Relaxed structures: Zr2Ti3CrN6

One point defect at a time was put into Zr2Ti3CrN6: Ti vacancy (site 1 of 2); Cr-on-Zr antisite. The perfect cell has 24 atoms. Its lattice was held, and the atoms relaxed.

Zr2Ti3CrN6 (C2/m), spin-polarized, relaxed in PBEsol:
{"group": "C2/m", "cell": {"a": 15.728, "b": 3.066, "c": 5.248, "beta": 108.96}, "sites": [["Cr", "2d", 0, 0.5, 0.5], ["N", "4i", 0.0758, 0, 0.4213], ["N", "4i", 0.0791, 0.5, 0.9029], ["N", "4i", 0.2482, 0.5, 0.7639], ["Ti", "2a", 0, 0, 0], ["Ti", "4i", 0.1642, 0, 0.8334], ["Zr", "4i", 0.1638, 0.5, 0.3319]]}

A neutral Ti vacancy (site 1 of 2) in Zr2Ti3CrN6 (C2/m), 24-atom cell, spin-polarized, relaxed in PBEsol:
23
Lattice="-1.772 -3.0656 4.9395 -1.772 3.0656 4.9395 -6.1375 1.5328 -4.9168" pbc="T T T"
Ti -4.499 1.535 -2.518
N -6.247 1.534 -1.315
Zr -5.389 -0.031 -0.017
Zr -5.371 3.095 -0.007
N -4.413 -1.541 1.315
N -7.072 0.063 1.327
N -4.394 1.541 1.301
N -7.075 3.003 1.327
N -1.757 0 1.383
Cr -0.886 -1.533 2.47
Ti -3.536 -0.004 2.479
Ti -6.146 1.536 2.483
Cr -0.886 1.533 2.47
N -2.606 -1.47 3.635
N -7.924 1.532 3.579
N -2.609 1.47 3.635
N -5.269 3.074 3.647
N -5.288 -0.008 3.661
Ti -1.772 0 4.94
Zr -4.311 -1.562 4.969
Zr -4.293 1.563 4.979
N -3.435 -0.001 6.277
Ti -5.183 -0.002 7.481

A neutral Cr-on-Zr antisite in Zr2Ti3CrN6 (C2/m), 24-atom cell, spin-polarized, relaxed in PBEsol:
24
Lattice="-1.772 -3.0656 4.9395 -1.772 3.0656 4.9395 -6.1375 1.5328 -4.9168" pbc="T T T"
Ti -4.492 1.529 -2.495
N -6.242 1.542 -1.307
Zr -5.301 -0.012 -0.005
N -4.339 -1.529 1.305
N -1.731 -0.084 1.276
N -7.105 -0.001 1.283
N -4.382 1.529 1.329
N -7.087 3.066 1.287
Cr -8.729 -0.006 2.499
Ti -3.461 0.006 2.506
Ti -6.125 1.538 2.484
Cr -8.761 3.073 2.485
N -8.003 1.523 3.617
N -2.56 -1.532 3.695
N -5.246 0.032 3.656
N -2.642 1.529 3.722
N -5.25 3.035 3.66
Zr -7.051 0.015 4.936
Cr -4.411 1.537 4.92
Zr -4.371 -1.535 4.966
Ti -1.841 0.055 4.987
Ti -1.847 3.015 4.952
N -3.505 0.082 6.224
Ti -5.241 -0.01 7.444
